Relaxed structures: PdAl2

In PdAl2, one Pd atom in 16 was replaced by Fe, Sb or Pb. All runs used one cell of 48 atoms, in which the atoms and the lattice relaxed.

Fe substituting for Pd in PdAl2 (Fm-3m), 1 in 16, relaxed in r2SCAN:
{"group": "Im-3m", "cell": {"a": 11.775}, "sites": [["Al", "16f", 0.1194, 0.1194, 0.1194], ["Al", "48k", 0.1253, 0.3746, 0.3746], ["Fe", "2a", 0, 0, 0], ["Pd", "6b", 0, 0, 0.5], ["Pd", "24h", 0, 0.2494, 0.2494]]}

Fe substituting for Pd in PdAl2 (Fm-3m), 1 in 16, relaxed in PBEsol:
{"group": "Im-3m", "cell": {"a": 11.747}, "sites": [["Al", "16f", 0.1195, 0.1195, 0.1195], ["Al", "48k", 0.1253, 0.3746, 0.3746], ["Fe", "2a", 0, 0, 0], ["Pd", "6b", 0, 0, 0.5], ["Pd", "24h", 0, 0.2494, 0.2494]]}

Fe substituting for Pd in PdAl2 (Fm-3m), 1 in 16, relaxed in HSE06:
{"group": "Im-3m", "cell": {"a": 11.773}, "sites": [["Al", "16f", 0.1187, 0.1187, 0.1187], ["Al", "48k", 0.1253, 0.3745, 0.3745], ["Fe", "2a", 0, 0, 0], ["Pd", "6b", 0, 0, 0.5], ["Pd", "24h", 0, 0.2493, 0.2493]]}

Sb substituting for Pd in PdAl2 (Fm-3m), 1 in 16, relaxed in r2SCAN:
{"group": "Im-3m", "cell": {"a": 11.875}, "sites": [["Al", "16f", 0.137, 0.137, 0.137], ["Al", "48k", 0.1233, 0.3759, 0.3759], ["Pd", "6b", 0, 0, 0.5], ["Pd", "24h", 0, 0.2508, 0.2508], ["Sb", "2a", 0, 0, 0]]}

Sb substituting for Pd in PdAl2 (Fm-3m), 1 in 16, relaxed in PBEsol:
{"group": "Im-3m", "cell": {"a": 11.846}, "sites": [["Al", "16f", 0.1368, 0.1368, 0.1368], ["Al", "48k", 0.1232, 0.3758, 0.3758], ["Pd", "6b", 0, 0, 0.5], ["Pd", "24h", 0, 0.2508, 0.2508], ["Sb", "2a", 0, 0, 0]]}

Sb substituting for Pd in PdAl2 (Fm-3m), 1 in 16, relaxed in HSE06:
{"group": "Im-3m", "cell": {"a": 11.874}, "sites": [["Al", "16f", 0.1369, 0.1369, 0.1369], ["Al", "48k", 0.1231, 0.3759, 0.3759], ["Pd", "6b", 0, 0, 0.5], ["Pd", "24h", 0, 0.2508, 0.2508], ["Sb", "2a", 0, 0, 0]]}

Pb substituting for Pd in PdAl2 (Fm-3m), 1 in 16, relaxed in r2SCAN:
{"group": "Im-3m", "cell": {"a": 11.885}, "sites": [["Al", "16f", 0.1375, 0.1375, 0.1375], ["Al", "48k", 0.1235, 0.3758, 0.3758], ["Pb", "2a", 0, 0, 0], ["Pd", "6b", 0, 0, 0.5], ["Pd", "24h", 0, 0.2514, 0.2514]]}

Pb substituting for Pd in PdAl2 (Fm-3m), 1 in 16, relaxed in PBEsol:
{"group": "Im-3m", "cell": {"a": 11.856}, "sites": [["Al", "16f", 0.1375, 0.1375, 0.1375], ["Al", "48k", 0.1234, 0.3758, 0.3758], ["Pb", "2a", 0, 0, 0], ["Pd", "6b", 0, 0, 0.5], ["Pd", "24h", 0, 0.2514, 0.2514]]}

Pb substituting for Pd in PdAl2 (Fm-3m), 1 in 16, relaxed in HSE06:
{"group": "Im-3m", "cell": {"a": 11.884}, "sites": [["Al", "16f", 0.1374, 0.1374, 0.1374], ["Al", "48k", 0.1234, 0.3758, 0.3758], ["Pb", "2a", 0, 0, 0], ["Pd", "6b", 0, 0, 0.5], ["Pd", "24h", 0, 0.2514, 0.2514]]}
